Monoclinic Sn2BiSbSe5 from first principles

The starting structure is that of Ge2Sb2Te5 (Cm), with Ge replaced by Sn and half of the Sb replaced by Bi and Te replaced by Se in one ordered arrangement.

Structure relaxed by r2SCAN in our DFT code. Relaxed separately: PBEsol (our DFT code) and the machine-learned potential PET-MAD-S 1.6.

Computing times, on virtual CPUs of a shared AMD EPYC server
Method | k-points | One run
r2SCAN (our DFT code) | 5×5×4 | 1.8 min on 1 CPU
PBEsol (our DFT code) | 5×5×4 | 74 s on 1 CPU
SCAN (VASP) | 5×5×4 | not given
MS-B86bl (VASP) | 5×5×4 | not given
HISS (our DFT code) | 3×3×2 | 2.1 min on 1 CPU
PET-MAD-S 1.6 | n/a | under 1 s on 1 CPU
One run is the wall time to compute the 9-atom cell from scratch, at fixed geometry with those k-points, plus any analysis of its bands, orbitals and charges, which differs between methods. Semilocal runs correct the energies, forces and stresses of HISS (our DFT code) for a coarse k-mesh, and a single run's time leaves them out.

Property | Method and value
Formation energy (eV/atom) | r2SCAN gives −0.342, PBEsol gives −0.337, PET-MAD-S 1.6 gives −0.352
Volume per atom (Å³) | r2SCAN gives 29.46, PBEsol gives 28.03, PET-MAD-S 1.6 gives 29.42
Bulk modulus (GPa) | PBEsol gives 40
Shear modulus (GPa) | PBEsol gives 21
Debye temperature from elasticity (K) | PBEsol gives 200
Highest TO phonon at Γ (cm⁻¹) | r2SCAN gives 179, PBEsol gives 160, PET-MAD-S 1.6 gives 163

It has no band gap in r2SCAN.

At 0 K, r2SCAN finds it unstable, with imaginary vibration at the zone centre (down to 40i cm⁻¹), though PBEsol finds no imaginary vibration at the zone centre.

data_Sn2BiSbSe5
_symmetry_space_group_name_H-M 'Cm'
_symmetry_Int_Tables_number 8
_cell_length_a 13.353
_cell_length_b 5.916
_cell_length_c 9.426
_cell_angle_alpha 90
_cell_angle_beta 134.59
_cell_angle_gamma 90
loop_
_atom_site_label
_atom_site_fract_x
_atom_site_fract_y
_atom_site_fract_z
Se1 0.3944 0 0.591
Se2 0.2031 0 0.7998
Se3 0.0106 0 0.0124
Se4 0.8106 0 0.224
Se5 0.6206 0 0.4111
Sn1 0.4812 0 0.9893
Sn2 0.2776 0 0.1771
Sb1 0.8898 0 0.5725
Bi1 0.1121 0 0.4228